Relaxed structures from a DFT study of Mg on Cd's site in CdS (F-43m)

They can include metastable forms and reference structures, such as a clean host or a free molecule. Learned potentials proposed many of the starting structures, and made any amorphous part.

A periodic cell (Cd26MgS27), relaxed in r2SCAN:
54
Lattice="-8.8163 0 8.8163 0 8.8163 8.8163 -8.8163 8.8163 0" pbc="T T T"
Cd -5.878 2.943 2.939
Cd -11.738 8.816 2.925
S -4.407 4.406 4.409
S -7.345 7.345 4.404
S -10.282 10.283 4.408
Cd -5.888 0.001 5.885
Cd -2.937 2.947 5.878
Cd -11.756 5.881 5.875
Cd -5.877 5.886 5.878
Cd -8.815 8.82 5.877
S -7.347 4.403 7.346
S -10.286 7.342 7.346
S -4.402 7.345 7.35
S -13.225 10.282 7.347
S -7.345 10.282 7.348
S -10.282 13.226 7.349
Cd -11.74 2.93 8.811
Cd -5.893 2.931 8.82
Cd -14.704 5.898 8.807
Cd -8.817 5.881 8.816
Cd -11.756 8.821 8.816
Cd -5.876 8.821 8.817
Cd -8.816 11.761 8.816
Cd -11.742 14.714 8.826
Mg -8.811 17.619 8.819
S -16.219 10.234 10.229
S -10.235 16.207 10.24
S -10.286 4.405 10.288
S -13.229 7.347 10.287
S -7.346 7.342 10.287
S -10.285 10.282 10.286
S -4.404 10.28 10.287
S -13.225 13.219 10.278
S -7.344 13.223 10.284
Cd -8.809 2.932 11.74
Cd -14.711 8.838 11.738
Cd -8.822 14.707 11.744
Cd -11.757 5.888 11.756
Cd -5.877 5.881 11.755
Cd -8.818 8.821 11.756
Cd -11.758 11.761 11.753
S -10.287 7.348 13.231
S -13.224 10.278 13.226
S -7.349 10.283 13.228
S -16.17 13.222 13.225
S -10.278 13.217 13.226
S -13.222 16.166 13.223
Cd -8.81 5.9 14.706
Cd -11.741 8.838 14.712
Cd -8.829 11.743 14.713
Cd -14.695 11.763 14.693
S -10.229 10.226 16.227
S -13.221 13.218 16.171
S -16.207 16.211 16.209

A periodic cell (Cd26MgS27, charge +2), relaxed in r2SCAN:
54
Lattice="-8.8163 0 8.8163 0 8.8163 8.8163 -8.8163 8.8163 0" pbc="T T T"
Cd -2.929 3.038 0.176
Cd -0.177 3.038 2.924
Cd -5.85 2.919 2.967
Cd -5.672 8.549 3.144
S -4.409 4.455 4.407
S -7.431 7.358 4.376
S -10.309 10.272 4.362
Cd -3.162 8.55 5.654
Cd -2.971 2.921 5.845
Cd -5.85 5.974 5.847
Cd -8.796 14.567 5.844
Cd -8.642 3.038 5.889
Cd -11.748 5.867 5.883
Cd -8.854 8.877 5.884
Cd -5.917 11.75 5.912
S -7.331 4.611 7.329
S -10.323 7.386 7.31
S -13.27 10.272 7.322
S -10.305 13.172 7.328
S -4.377 7.359 7.426
S -7.354 10.27 7.353
S -9.565 1.713 8.07
Cd -5.89 3.038 8.639
Cd -8.819 6.046 8.814
Cd -11.748 8.877 8.779
Cd -5.889 8.875 8.848
Cd -8.818 11.754 8.815
Cd -11.788 14.567 8.838
Cd -5.849 14.566 8.788
Mg -8.819 17.108 8.814
S -8.062 1.72 9.568
S -13.257 7.358 10.2
S -10.305 4.611 10.302
S -7.312 7.385 10.321
S -10.28 10.27 10.278
S -4.365 10.27 10.307
S -13.298 13.123 10.295
S -7.329 13.172 10.303
S -10.31 16.032 10.308
Cd -5.887 5.868 11.745
Cd -8.785 8.875 11.744
Cd -11.72 11.749 11.716
Cd -11.788 5.974 11.78
Cd -8.843 14.566 11.783
Cd -11.76 17.572 11.757
S -13.232 10.297 13.216
S -16.154 13.124 13.151
S -13.225 16.105 13.224
S -10.208 7.358 13.254
S -7.326 10.271 13.268
S -10.297 13.121 13.297
Cd -14.693 17.572 14.688
S -16.141 16.032 16.138
S -13.151 13.122 16.151

A periodic cell (Cd63MgS64), relaxed in r2SCAN:
128
Lattice="-11.755 0 11.755 0 11.755 11.755 -11.755 11.755 0" pbc="T T T"
Cd -5.875 2.939 2.938
Cd -8.817 5.882 2.937
Cd -14.673 11.753 2.92
S -4.407 4.406 4.409
S -7.346 7.346 4.409
S -10.286 10.287 4.404
S -13.22 13.222 4.406
Cd -5.876 -0.001 5.876
Cd -8.819 2.939 5.88
Cd -2.936 2.94 5.875
Cd -11.758 5.877 5.88
Cd -5.877 5.88 5.878
Cd -14.692 8.819 5.875
Cd -8.818 8.822 5.874
Cd -11.754 11.756 5.876
S -7.347 4.406 7.348
S -10.285 7.346 7.346
S -4.407 7.346 7.348
S -13.223 10.284 7.347
S -7.346 10.285 7.347
S -16.162 13.223 7.346
S -10.285 13.222 7.347
S -13.223 16.163 7.347
Cd -5.879 2.94 8.818
Cd -14.693 5.878 8.818
Cd -8.818 5.878 8.817
Cd -2.936 5.884 8.819
Cd -17.634 8.82 8.816
Cd -11.754 8.818 8.816
Cd -5.874 8.822 8.818
Cd -14.694 11.757 8.816
Cd -8.816 11.757 8.816
Cd -11.755 14.696 8.816
Cd -5.876 14.696 8.818
S -10.289 4.405 10.287
S -13.224 7.346 10.286
S -7.346 7.345 10.285
S -16.162 10.284 10.286
S -10.285 10.284 10.286
S -4.405 10.287 10.289
S -19.104 13.222 10.287
S -13.224 13.223 10.286
S -7.346 13.222 10.287
S -16.163 16.163 10.286
S -10.285 16.161 10.286
S -13.221 19.105 10.289
Cd -20.588 8.837 11.748
Cd -14.674 2.921 11.751
Cd -8.837 2.922 11.758
Cd -17.632 5.879 11.752
Cd -11.755 5.879 11.755
Cd -5.878 5.88 11.758
Cd -14.694 8.818 11.756
Cd -8.816 8.818 11.754
Cd -17.634 11.757 11.755
Cd -11.755 11.757 11.755
Cd -5.877 11.757 11.756
Cd -14.694 14.696 11.754
Cd -8.816 14.696 11.755
Cd -11.754 17.635 11.755
Cd -14.676 20.592 11.761
Mg -11.753 23.503 11.756
S -13.223 4.406 13.224
S -16.165 7.347 13.226
S -10.286 7.346 13.225
S -19.106 10.288 13.223
S -13.224 10.284 13.225
S -7.347 10.284 13.225
S -22.094 13.171 13.171
S -16.163 13.223 13.224
S -10.285 13.223 13.225
S -4.405 13.22 13.224
S -19.113 16.151 13.218
S -13.223 16.161 13.224
S -7.345 16.162 13.225
S -16.153 19.11 13.22
S -10.285 19.103 13.222
S -13.171 22.087 13.176
Cd -11.749 2.923 14.673
Cd -14.694 5.88 14.694
Cd -8.818 5.878 14.692
Cd -17.637 8.823 14.692
Cd -11.756 8.818 14.694
Cd -5.875 8.82 14.693
Cd -20.592 11.767 14.674
Cd -14.695 11.757 14.694
Cd -8.817 11.758 14.694
Cd -17.636 14.696 14.691
Cd -11.755 14.696 14.694
Cd -14.693 17.636 14.692
Cd -11.758 20.588 14.678
S -13.225 7.347 16.166
S -16.164 10.286 16.165
S -10.286 10.284 16.164
S -19.112 13.219 16.153
S -13.225 13.223 16.163
S -7.346 13.223 16.165
S -22.046 16.152 16.153
S -16.163 16.161 16.162
S -10.285 16.162 16.164
S -19.102 19.101 16.162
S -13.218 19.108 16.155
S -16.151 22.044 16.153
Cd -11.752 5.881 17.632
Cd -14.693 8.823 17.637
Cd -8.818 8.82 17.634
Cd -17.633 11.762 17.633
Cd -11.757 11.757 17.633
Cd -20.573 14.696 17.631
Cd -14.693 14.695 17.634
Cd -17.633 17.635 17.632
S -13.224 10.289 19.107
S -16.153 13.219 19.114
S -10.289 13.221 19.105
S -13.219 16.149 19.115
S -19.103 16.162 19.103
S -22.046 19.112 19.112
S -16.162 19.101 19.102
S -19.111 22.044 19.111
Cd -11.751 8.838 20.589
Cd -14.675 11.767 20.593
Cd -8.834 11.754 20.587
Cd -11.763 14.674 20.593
Cd -20.573 17.638 20.573
S -16.151 16.15 22.047
S -19.11 19.11 22.046
S -13.17 13.169 22.097
S -22.089 22.09 22.09

A periodic cell (Cd26MgS27), relaxed in HSE06:
54
Lattice="-8.8163 0 8.8163 0 8.8163 8.8163 -8.8163 8.8163 0" pbc="T T T"
Cd -5.878 2.943 2.939
Cd -11.738 8.816 2.925
S -4.407 4.406 4.409
S -7.345 7.345 4.404
S -10.282 10.283 4.408
Cd -5.888 0.001 5.885
Cd -2.937 2.947 5.878
Cd -11.756 5.881 5.875
Cd -5.877 5.886 5.878
Cd -8.815 8.82 5.877
S -7.347 4.403 7.346
S -10.286 7.342 7.346
S -4.402 7.345 7.35
S -13.225 10.282 7.347
S -7.345 10.282 7.348
S -10.282 13.226 7.349
Cd -11.74 2.93 8.811
Cd -5.893 2.931 8.82
Cd -14.704 5.898 8.807
Cd -8.817 5.881 8.816
Cd -11.756 8.821 8.816
Cd -5.876 8.821 8.817
Cd -8.816 11.761 8.816
Cd -11.742 14.714 8.826
Mg -8.811 17.619 8.819
S -16.219 10.234 10.229
S -10.235 16.207 10.24
S -10.286 4.405 10.288
S -13.229 7.347 10.287
S -7.346 7.342 10.287
S -10.285 10.282 10.286
S -4.404 10.28 10.287
S -13.225 13.219 10.278
S -7.344 13.223 10.284
Cd -8.809 2.932 11.74
Cd -14.711 8.838 11.738
Cd -8.822 14.707 11.744
Cd -11.757 5.888 11.756
Cd -5.877 5.881 11.755
Cd -8.818 8.821 11.756
Cd -11.758 11.761 11.753
S -10.287 7.348 13.231
S -13.224 10.278 13.226
S -7.349 10.283 13.228
S -16.17 13.222 13.225
S -10.278 13.217 13.226
S -13.222 16.166 13.223
Cd -8.81 5.9 14.706
Cd -11.741 8.838 14.712
Cd -8.829 11.743 14.713
Cd -14.695 11.763 14.693
S -10.229 10.226 16.227
S -13.221 13.218 16.171
S -16.207 16.211 16.209

A periodic cell (Cd26MgS27, charge +2), relaxed in HSE06:
54
Lattice="-8.8163 0 8.8163 0 8.8163 8.8163 -8.8163 8.8163 0" pbc="T T T"
Cd -2.937 3.043 0.185
Cd -0.187 3.045 2.934
Cd -5.846 2.93 2.971
Cd -5.665 8.533 3.152
S -4.41 4.463 4.406
S -7.419 7.354 4.385
S -10.317 10.28 4.366
Cd -3.168 8.533 5.649
Cd -2.976 2.933 5.84
Cd -8.811 14.57 5.843
Cd -8.632 3.043 5.88
Cd -11.747 5.866 5.885
Cd -5.854 5.963 5.85
Cd -8.853 8.878 5.877
Cd -5.916 11.746 5.91
S -7.334 4.599 7.331
S -10.32 7.39 7.312
S -13.266 10.28 7.314
S -10.304 13.166 7.329
S -4.387 7.356 7.414
S -7.353 10.268 7.351
S -9.563 1.731 8.072
Cd -5.881 3.045 8.629
Cd -8.819 6.043 8.814
Cd -11.755 8.878 8.779
Cd -5.883 8.877 8.849
Cd -8.818 11.749 8.814
Cd -11.789 14.57 8.823
Cd -5.848 14.567 8.802
Mg -8.816 17.108 8.816
S -8.066 1.739 9.564
S -13.249 7.355 10.213
S -10.301 4.599 10.298
S -7.314 7.389 10.318
S -10.281 10.268 10.279
S -4.369 10.278 10.315
S -13.289 13.13 10.286
S -7.33 13.166 10.302
S -10.315 16.017 10.314
Cd -5.889 5.866 11.744
Cd -11.722 11.745 11.718
Cd -11.784 5.963 11.777
Cd -8.784 8.876 11.75
Cd -8.828 14.567 11.785
Cd -11.76 17.575 11.756
S -10.219 7.355 13.245
S -13.231 10.281 13.218
S -16.163 13.13 13.159
S -13.225 16.106 13.223
S -7.318 10.278 13.264
S -10.289 13.127 13.289
Cd -14.693 17.575 14.688
S -16.136 16.017 16.133
S -13.159 13.126 16.159

A periodic cell (Cd26MgS27, charge +2), relaxed in DD-RSH-CAM:
54
Lattice="-8.8163 0 8.8163 0 8.8163 8.8163 -8.8163 8.8163 0" pbc="T T T"
Cd -2.933 3.038 0.182
Cd -0.184 3.04 2.93
Cd -5.846 2.929 2.972
Cd -5.679 8.55 3.137
S -4.411 4.466 4.406
S -7.418 7.356 4.383
S -10.317 10.28 4.365
Cd -3.153 8.55 5.663
Cd -2.976 2.932 5.84
Cd -8.81 14.571 5.843
Cd -8.635 3.038 5.885
Cd -11.748 5.864 5.885
Cd -5.857 5.962 5.854
Cd -8.853 8.877 5.876
Cd -5.914 11.744 5.908
S -7.337 4.596 7.334
S -10.321 7.392 7.311
S -13.268 10.28 7.315
S -10.304 13.168 7.329
S -4.385 7.358 7.413
S -7.353 10.269 7.351
S -9.559 1.722 8.075
Cd -5.885 3.04 8.632
Cd -8.819 6.044 8.814
Cd -11.756 8.877 8.779
Cd -5.882 8.876 8.848
Cd -8.818 11.748 8.814
Cd -11.789 14.572 8.824
Cd -5.848 14.569 8.801
Mg -8.816 17.108 8.816
S -8.069 1.729 9.561
S -13.251 7.357 10.213
S -10.299 4.596 10.295
S -7.314 7.39 10.319
S -10.282 10.269 10.279
S -4.367 10.278 10.315
S -13.29 13.128 10.286
S -7.33 13.168 10.302
S -10.307 16.022 10.306
Cd -5.888 5.865 11.744
Cd -11.724 11.743 11.72
Cd -11.781 5.962 11.774
Cd -8.785 8.875 11.751
Cd -8.829 14.569 11.785
Cd -11.757 17.573 11.754
S -10.22 7.357 13.247
S -13.232 10.279 13.217
S -16.163 13.129 13.158
S -13.225 16.108 13.223
S -7.319 10.278 13.266
S -10.289 13.125 13.29
Cd -14.696 17.573 14.691
S -16.144 16.023 16.141
S -13.158 13.125 16.159

A periodic cell (Cd26MgS27), relaxed in DD-RSH-CAM:
54
Lattice="-8.8163 0 8.8163 0 8.8163 8.8163 -8.8163 8.8163 0" pbc="T T T"
Cd -5.878 2.943 2.939
Cd -11.738 8.816 2.925
S -4.407 4.406 4.409
S -7.345 7.345 4.404
S -10.282 10.283 4.408
Cd -5.888 0.001 5.885
Cd -2.937 2.947 5.878
Cd -11.756 5.881 5.875
Cd -5.877 5.886 5.878
Cd -8.815 8.82 5.877
S -7.347 4.403 7.346
S -10.286 7.342 7.346
S -4.402 7.345 7.35
S -13.225 10.282 7.347
S -7.345 10.282 7.348
S -10.282 13.226 7.349
Cd -11.74 2.93 8.811
Cd -5.893 2.931 8.82
Cd -14.704 5.898 8.807
Cd -8.817 5.881 8.816
Cd -11.756 8.821 8.816
Cd -5.876 8.821 8.817
Cd -8.816 11.761 8.816
Cd -11.742 14.714 8.826
Mg -8.811 17.619 8.819
S -16.219 10.234 10.229
S -10.235 16.207 10.24
S -10.286 4.405 10.288
S -13.229 7.347 10.287
S -7.346 7.342 10.287
S -10.285 10.282 10.286
S -4.404 10.28 10.287
S -13.225 13.219 10.278
S -7.344 13.223 10.284
Cd -8.809 2.932 11.74
Cd -14.711 8.838 11.738
Cd -8.822 14.707 11.744
Cd -11.757 5.888 11.756
Cd -5.877 5.881 11.755
Cd -8.818 8.821 11.756
Cd -11.758 11.761 11.753
S -10.287 7.348 13.231
S -13.224 10.278 13.226
S -7.349 10.283 13.228
S -16.17 13.222 13.225
S -10.278 13.217 13.226
S -13.222 16.166 13.223
Cd -8.81 5.9 14.706
Cd -11.741 8.838 14.712
Cd -8.829 11.743 14.713
Cd -14.695 11.763 14.693
S -10.229 10.226 16.227
S -13.221 13.218 16.171
S -16.207 16.211 16.209
